Relaxed structures: BaSnO3

In BaSnO3, a fraction x of the Ba atoms was replaced by Sr. Every composition used one cell of 15 atoms with 3 of these sites, and the atoms and the lattice relaxed.

BaSnO3 (Pm-3m), relaxed in PBE (Quantum ESPRESSO):
{"group": "Pm-3m", "cell": {"a": 4.172}, "sites": [["Ba", "1a", 0, 0, 0], ["O", "3c", 0, 0.5, 0.5], ["Sn", "1b", 0.5, 0.5, 0.5]]}

Ba2SrSn3O9 (P-3m1), relaxed in PBE (Quantum ESPRESSO):
{"group": "P-3m1", "cell": {"a": 5.869, "c": 7.181}, "sites": [["Ba", "2d", "1/3", "2/3", 0.6697], ["O", "3e", 0, 0.5, 0], ["O", "6i", 0.1647, 0.3293, 0.3289], ["Sn", "1b", 0, 0, 0.5], ["Sn", "2d", "1/3", "2/3", 0.1662], ["Sr", "1a", 0, 0, 0]]}
